CoPt2PdGe4 (Pm)

The starting structure is that of PdGe (Pnma), with 1/2 of the Pd replaced by Pt and 1/4 of the Pd replaced by Co in one ordered arrangement.

How was it computed?
VASP relaxed the cell in PBEsol, with PBE PAW potentials (Co, Ge_d, Pd, Pt), a 500 eV cutoff, Gaussian smearing of 0.1 eV. A copy was also relaxed with the machine-learned potential PET-OMat-S.

Computing times, on virtual CPUs of a shared Intel Xeon server
Method | k-points | One run
PBEsol (VASP) | 6×10×6 | not given
r2SCAN (VASP) | 6×10×6 | not given
r2SCAN-L (VASP) | 6×10×6 | not given
rMS-RPBEl (VASP) | 6×10×6 | not given
PET-OMat-S | n/a | under 1 s on 1 CPU
PBEsol+DMFT (w2dynamics) | 10×6×6 | 12 min on 8 CPUs
One run is the wall time to compute the 8-atom cell from scratch, at fixed geometry with those k-points, plus any analysis of its bands, orbitals and charges, which differs between methods. DMFT's k-points and times are for primitive cells, which can have fewer atoms, and one run covers its bands and all the iterations of its loop.

The properties listed below are for a state with no moment on Co. The density of states is a broadened average over interpolated bands, and can be 20% or more from the value at the Fermi level itself.

Where are the atoms?
The crystal is monoclinic, Pm (No. 6), with a = 5.547 Å, b = 3.607 Å, c = 6.070 Å, β = 90.2°. Its sites are Co 1a (0.504, 0, 0.305); Ge 1b (0.794, 1/2, 0.399), 1a (0.194, 0, 0.576), 1b (0.329, 1/2, 0.101), 1a (0.674, 0, 0.926); Pd 1b (0.001, 1/2, 0.811); Pt 1a (0.007, 0, 0.195), 1b (0.497, 1/2, 0.687).

What is known of its stability?
At 0 K, PET-OMat-S finds no imaginary vibration in a supercell of 64 atoms.

What does the calculation predict?
Property | PBEsol | PET-OMat-S
Formation energy (eV/atom) | −0.471 | −0.408
Volume per atom (Å³) | 15.18 | 15.91
Bulk modulus (GPa) | n/a | 137
Density of states at E_F (states/eV per atom) | 0.33 | n/a

It has no band gap in PBEsol. Dynamical mean-field theory (PBEsol+DMFT in w2dynamics; U = 7.3 eV and J = 0.88 eV on Co d; U = 5.1 eV and J = 0.7 eV on Pd d) describes the paramagnet at 600 K. Such results depend on U and J. The paramagnet is a Fermi liquid. It has a mass enhancement of 1.2 and no large unscreened d moment.